Computed properties of FePd2Co3Ni3 (P31m)

This crystal was derived from FeCoNi (P3m1; itself made from Ni by substitution) by replacing 66.7% of the Fe by Pd in an ordered pattern.

Structure relaxed by PBEsol in the program Quantum ESPRESSO. Relaxed separately: the machine-learned potential PET-OMat-S.

Computing times, on virtual CPUs of a shared server
Method | k-points | One run
PBEsol (Quantum ESPRESSO) | 9×9×5 | 3.2 min on 8 CPUs
PET-OMat-S | n/a | under 1 s on 1 CPU
One run is the wall time to compute the 9-atom cell from scratch, at fixed geometry with those k-points, plus any analysis of its bands, orbitals and charges, which differs between methods.

The density of states is a broadened average over interpolated bands, and can be 20% or more from the value at the Fermi level itself. The spins were started parallel, and another order may lie lower.

data_FePd2Co3Ni3
_symmetry_space_group_name_H-M 'P31m'
_symmetry_Int_Tables_number 157
_cell_length_a 4.423
_cell_length_b 4.423
_cell_length_c 6.166
_cell_angle_alpha 90
_cell_angle_beta 90
_cell_angle_gamma 120
loop_
_atom_site_label
_atom_site_fract_x
_atom_site_fract_y
_atom_site_fract_z
Pd1 0.3333 0.6667 0.6667
Fe1 0 0 0.6731
Co1 0 0.3278 0.009
Ni1 0 0.6708 0.3222

Property | PBEsol | PET-OMat-S
Formation energy (eV/atom) | 0.043 | 0.026
Spin moment per atom (μB) | 1.18 | n/a
Volume per atom (Å³) | 11.61 | 11.90
Bulk modulus (GPa) | n/a | 202
Density of states within 0.4 eV of E_F (states/eV per atom) | 1.05 | n/a

It has no band gap in PBEsol, and the states at the Fermi level are mainly Co d and Ni d.

At 0 K, PET-OMat-S finds no imaginary vibration in a supercell of 72 atoms. In PBEsol it is unstable against its elements.